Relaxed structures from a DFT study of S on O's site in YOF (R-3m)

They can include metastable forms and reference structures, such as a clean host or a free molecule. Learned potentials proposed many of the starting structures, and made any amorphous part.

A periodic cell (F22O21SY22, charge -4), relaxed in DD-RSH-CAM:
66
Lattice="7.5924 -6.5752 0 -7.5924 -2.1917 6.2998 -1.8981 -7.6711 -6.2998" pbc="T T T"
F 0.217 -8.951 -5.793
Y 3.584 -13.025 -4.638
Y 1.894 -9.835 -4.605
S -1.822 -7.697 -4.339
O 0.124 -10.997 -4.055
O 1.975 -7.74 -4.059
O 3.743 -10.929 -4.002
O 5.67 -9.888 -2.293
O -5.691 -9.83 -2.329
O -1.908 -9.773 -2.253
O 1.847 -9.84 -2.332
O -3.841 -6.545 -2.326
O 0.081 -13.236 -2.214
O -0.08 -6.585 -2.209
Y -3.698 -11.065 -1.824
Y -0.081 -11.002 -1.804
Y -5.656 -7.691 -1.77
Y 1.904 -7.571 -1.798
Y 0.126 -4.412 -1.833
Y 3.738 -10.928 -1.731
Y -1.928 -7.653 -1.66
Y 5.753 -7.704 -1.69
F -5.536 -12.051 -0.765
F 3.686 -8.817 -0.762
F 1.883 -12.016 -0.716
F -1.894 -11.949 -0.662
F -3.801 -8.751 -0.686
F -0.014 -8.754 -0.668
F -7.5 -8.741 -0.582
F -2.006 -5.499 -0.648
F 1.925 -5.495 -0.598
F -0.036 -2.271 -0.632
F -0.008 -4.521 0.541
F -2.025 -13.993 0.555
F -0.009 -10.931 0.649
F 5.44 -7.765 0.571
F -5.572 -7.572 0.58
F -3.885 -4.343 0.648
F 3.779 -4.334 0.605
F -3.752 -10.931 0.685
F -1.901 -7.713 0.691
F 1.889 -7.695 0.666
Y -1.949 -12.015 1.743
Y 0.009 -8.854 1.739
Y 3.736 -8.756 1.707
Y -3.818 -8.682 1.83
Y -7.231 -8.526 1.815
Y -5.63 -5.523 1.811
Y -1.771 -5.48 1.814
Y 1.748 -5.489 1.845
Y -0.01 -2.604 1.799
O -7.66 -6.421 2.228
O -2.055 -3.306 2.237
O -1.876 -9.86 2.324
O 1.89 -9.86 2.304
O 0 -6.767 2.274
O -3.667 -6.49 2.251
O 3.735 -6.536 2.271
O -3.671 -8.831 4.057
O 0.027 -8.784 4.063
O -1.97 -5.608 4.058
O -5.67 -5.323 4.07
Y -3.908 -6.641 4.493
Y -0.019 -6.477 4.541
Y -5.658 -3.216 4.608
F -1.911 -7.717 5.657

A periodic cell (F22O21SY22, charge +1, net moment 1 μB), relaxed in DD-RSH-CAM:
66
Lattice="7.5924 -6.5752 0 -7.5924 -2.1917 6.2998 -1.8981 -7.6711 -6.2998" pbc="T T T"
F 0.126 -8.898 -5.73
Y 3.584 -12.964 -4.57
Y 1.847 -9.812 -4.573
S -1.908 -7.828 -4.071
O -0.049 -11.059 -4.003
O 3.744 -10.877 -4
O 1.919 -7.62 -4.004
O -1.903 -9.678 -2.418
O 0.011 -13.176 -2.262
O 5.694 -9.871 -2.317
O -5.666 -9.839 -2.31
O 1.828 -9.829 -2.339
O -3.828 -6.5 -2.27
O 0.005 -6.514 -2.278
Y 0.036 -10.96 -1.754
Y 0.024 -4.368 -1.792
Y -3.839 -10.969 -1.733
Y 3.765 -10.904 -1.738
Y -5.67 -7.653 -1.741
Y 5.682 -7.682 -1.72
Y 1.88 -7.65 -1.726
Y -1.903 -7.524 -1.493
F -5.613 -12.051 -0.758
F -1.897 -11.858 -0.793
F 1.873 -11.982 -0.701
F -3.732 -8.76 -0.673
F 3.686 -8.808 -0.746
F -0.059 -8.742 -0.662
F 1.937 -5.49 -0.691
F 0.021 -2.288 -0.704
F -7.545 -8.762 -0.634
F -1.948 -5.447 -0.646
F 5.586 -7.93 0.562
F -0.008 -4.585 0.625
F -1.901 -14.101 0.662
F -3.803 -10.936 0.698
F 0.006 -10.932 0.697
F 1.887 -7.686 0.702
F -5.617 -7.612 0.653
F -3.802 -4.376 0.718
F 3.737 -4.316 0.684
F -1.896 -7.655 0.768
Y -0.026 -2.575 1.537
Y -1.901 -12.014 1.738
Y 3.814 -8.78 1.73
Y -7.382 -8.605 1.7
Y -5.653 -5.422 1.74
Y -3.764 -8.778 1.776
Y 0.024 -8.794 1.789
Y -1.921 -5.555 1.819
Y 1.878 -5.565 1.763
O -1.884 -9.854 2.31
O 1.916 -9.846 2.315
O -3.8 -6.588 2.328
O 3.789 -6.567 2.282
O -7.542 -6.514 2.275
O -1.884 -3.4 2.329
O 0.004 -6.617 2.351
O -3.783 -8.78 4.017
O -5.671 -5.464 4.003
O 0.009 -8.79 4.061
O -1.881 -5.526 4.052
Y -3.806 -6.588 4.575
Y 0.01 -6.597 4.603
Y -5.662 -3.285 4.573
F -1.925 -7.703 5.701

A periodic cell (F22O21SY22, charge +5, atomic moments summing to 0.8 μB), relaxed in r2SCAN:
66
Lattice="7.5924 -6.5752 0 -7.5924 -2.1917 6.2998 -1.8981 -7.6711 -6.2998" pbc="T T T"
F -0.089 -8.741 -5.568
Y 3.411 -12.956 -4.787
Y 1.804 -9.769 -4.489
O 3.682 -10.951 -4.089
O 1.803 -7.585 -3.864
O -0.078 -10.961 -3.827
S -1.983 -7.517 -3.849
O -1.065 -6.556 -3.106
O -2.001 -8.812 -3.044
O 5.687 -9.892 -2.398
O -5.611 -9.876 -2.267
O -3.639 -6.633 -2.335
O 0.07 -13.204 -2.169
O 1.981 -9.904 -2.245
O 3.772 -6.572 -2.165
Y -0.018 -4.288 -1.872
Y 3.869 -10.972 -1.773
Y -5.577 -7.711 -1.782
Y 5.723 -7.676 -1.722
Y 0.222 -11.083 -1.596
Y -3.894 -11.032 -1.601
Y 2.065 -7.838 -1.599
F 0.532 -6.331 -1.22
Y -1.869 -7.467 -1.117
F -1.852 -11.667 -0.794
F -0.156 -8.868 -0.825
F -7.485 -8.798 -0.774
F -0.031 -2.267 -0.787
F 2.063 -12.097 -0.679
F -3.483 -8.894 -0.68
F -5.708 -12.046 -0.591
F 3.928 -8.805 -0.62
F -1.866 -5.355 -0.562
F 0.235 -4.538 0.55
F 3.401 -4.503 0.526
F -5.399 -7.713 0.562
F -1.832 -14.212 0.668
F 0.11 -10.938 0.73
F 1.907 -7.657 0.692
F -3.865 -10.923 0.791
F 5.857 -7.638 0.787
F -3.691 -4.353 0.771
F -1.832 -7.661 0.992
Y -7.257 -8.552 1.381
Y 0.061 -2.533 1.419
Y -1.898 -12.022 1.688
Y -5.563 -5.407 1.749
Y 3.905 -8.795 1.778
Y -3.753 -8.803 1.882
Y 0.076 -8.807 1.851
Y 1.845 -5.553 1.91
Y -1.871 -5.477 1.89
O -7.441 -6.559 2.21
O -1.865 -9.877 2.338
O 1.993 -9.841 2.348
O -3.752 -6.583 2.339
O 3.786 -6.582 2.299
O 0.01 -6.589 2.399
O -1.704 -3.313 2.416
O 0.036 -8.793 4.079
O -5.664 -5.524 4.07
O -1.871 -5.48 4.128
Y -3.75 -6.543 4.545
Y 0.024 -6.622 4.615
Y -5.643 -3.3 4.568
F -1.915 -7.663 5.624

A periodic cell (F22O21SY22, charge +3, atomic moments summing to 0.8 μB), relaxed in r2SCAN:
66
Lattice="7.5924 -6.5752 0 -7.5924 -2.1917 6.2998 -1.8981 -7.6711 -6.2998" pbc="T T T"
F -0.042 -8.671 -5.575
Y 3.499 -12.965 -4.769
Y -1.896 -10.083 -4.548
Y 1.833 -9.762 -4.54
O 3.706 -10.944 -4.06
O 0.019 -10.97 -3.987
O 1.854 -7.55 -3.911
S -1.858 -7.468 -3.837
O -0.694 -6.916 -2.859
O -3.683 -6.671 -2.372
O -0.018 -13.147 -2.303
O 1.934 -9.863 -2.27
O 5.665 -9.888 -2.318
O -5.648 -9.84 -2.311
O -1.895 -9.897 -2.226
O 3.844 -6.596 -2.209
Y 3.829 -10.994 -1.762
Y -5.69 -7.664 -1.821
Y -0.03 -4.251 -1.751
Y -3.814 -11.007 -1.699
Y 0.026 -10.991 -1.713
Y 5.756 -7.673 -1.71
Y 2.054 -7.78 -1.64
Y -2.036 -7.896 -1.279
F 1.514 -5.699 -1.004
F 1.962 -12.073 -0.78
F -7.513 -8.729 -0.785
F -1.917 -12.019 -0.671
F 0.024 -8.6 -0.666
F -1.755 -5.627 -0.707
F -0.021 -2.232 -0.652
F -5.699 -12.015 -0.633
F -3.87 -8.844 -0.578
F 3.903 -8.773 -0.628
F 3.558 -4.427 0.539
F -1.826 -14.165 0.599
F -5.565 -7.561 0.586
F -3.732 -4.432 0.628
F 0.048 -10.93 0.658
F 1.963 -7.663 0.695
F 0.023 -4.419 0.681
F -3.817 -10.936 0.779
F -1.928 -7.734 0.878
F 5.878 -7.544 0.857
Y -7.315 -8.538 1.404
Y -1.907 -12.048 1.708
Y 3.842 -8.764 1.749
Y -5.637 -5.413 1.723
Y 0.056 -8.789 1.801
Y -1.917 -5.507 1.762
Y 1.829 -5.515 1.754
Y -3.763 -8.8 1.862
O -1.85 -9.894 2.339
O 1.965 -9.844 2.296
O -7.52 -6.563 2.299
O -3.82 -6.585 2.311
O -0.02 -6.596 2.3
O 3.761 -6.528 2.255
O -1.887 -3.339 2.304
O -1.928 -5.492 4.02
O -5.699 -5.438 4.027
O 0.041 -8.772 4.051
Y -3.825 -6.553 4.525
Y -0.019 -6.561 4.559
Y -5.649 -3.272 4.57
F -1.916 -7.64 5.609
